Computed properties of Sc4Te5Se (C2)

Sc4Te5Se was derived from Sc2Te3 (R-3c) by replacing 16.7% of the Te by Se in an ordered pattern.

HSE06: hybrid DFT (VASP), gave the structure
r2SCAN: meta-GGA DFT (VASP), relaxed for itself
SevenNet-l3i5+D3(BJ): machine-learned potential, relaxed for itself
OFR2: meta-GGA DFT (VASP), at the HSE06 geometry

Computing times, on virtual CPUs of a shared Intel Xeon server
Method | k-points | One run
HSE06 (VASP) | 3×3×3 | 13 min on 16 CPUs
r2SCAN (VASP) | 5×5×5 | 5.1 min on 4 CPUs
OFR2 (VASP) | 5×5×5 | 4.5 min on 2 CPUs
SCAN (VASP) | 5×5×5 | 9 min on 2 CPUs
B1WC (VASP) | 3×3×3 | 6 min on 16 CPUs
SevenNet-l3i5+D3(BJ) | n/a | under 1 s on 1 CPU
One run is the wall time to compute the 10-atom cell from scratch, at fixed geometry with those k-points, plus any analysis of its bands, orbitals and charges, which differs between methods. Semilocal runs correct the energies, forces and stresses of HSE06 (VASP) for a coarse k-mesh, and a single run's time leaves them out.

Spin-orbit coupling is left out of the properties listed below, though the crystal holds Te. OFR2 is an orbital-free form of r2SCAN, made for metals, which takes the density's Laplacian in place of the kinetic energy density. OFR2 typically makes a semiconductor's gap 1.0 eV too narrow. The HSE06 k-mesh is coarse, which can put its gap about 0.05 eV off.

Monoclinic, C2 (No. 5), with a = 12.443 Å, b = 7.184 Å, c = 7.688 Å, β = 121.4°
Sc 4c (0.0916, 0.242, 0.766), 4c (0.0830, 0.757, 0.281)
Se 2b (0, 0.944, 1/2)
Te 2a (0, 0.068, 0), 4c (0.1609, 0.407, 0.496), 4c (0.1583, 0.588, 0.001)

Sc has 1 Se at 2.74 to 2.76 and 5 Te at 2.87 to 3.01 Å.

Property | Method and value
Band gap (eV) | HSE06 gives 1.14, r2SCAN gives 0.74, OFR2 gives 0.65
Formation energy (eV/atom) | HSE06 gives −1.495, r2SCAN gives −1.491, SevenNet-l3i5+D3(BJ) gives −1.300
Volume per atom (Å³) | HSE06 gives 29.32, r2SCAN gives 29.53, SevenNet-l3i5+D3(BJ) gives 28.18
Bulk modulus (GPa) | SevenNet-l3i5+D3(BJ) gives 53
Harmonic-mean hole mass (m_e) | r2SCAN gives 0.22, OFR2 gives 0.22

In HSE06 the gap is indirect; the valence edge is mainly Te p.

At 0 K, SevenNet-l3i5+D3(BJ) finds no imaginary vibration in a supercell of 80 atoms. Its HSE06 energy of mixing from Sc2Te3 and Sc2Se3 in the R-3c structure is +14 meV/atom.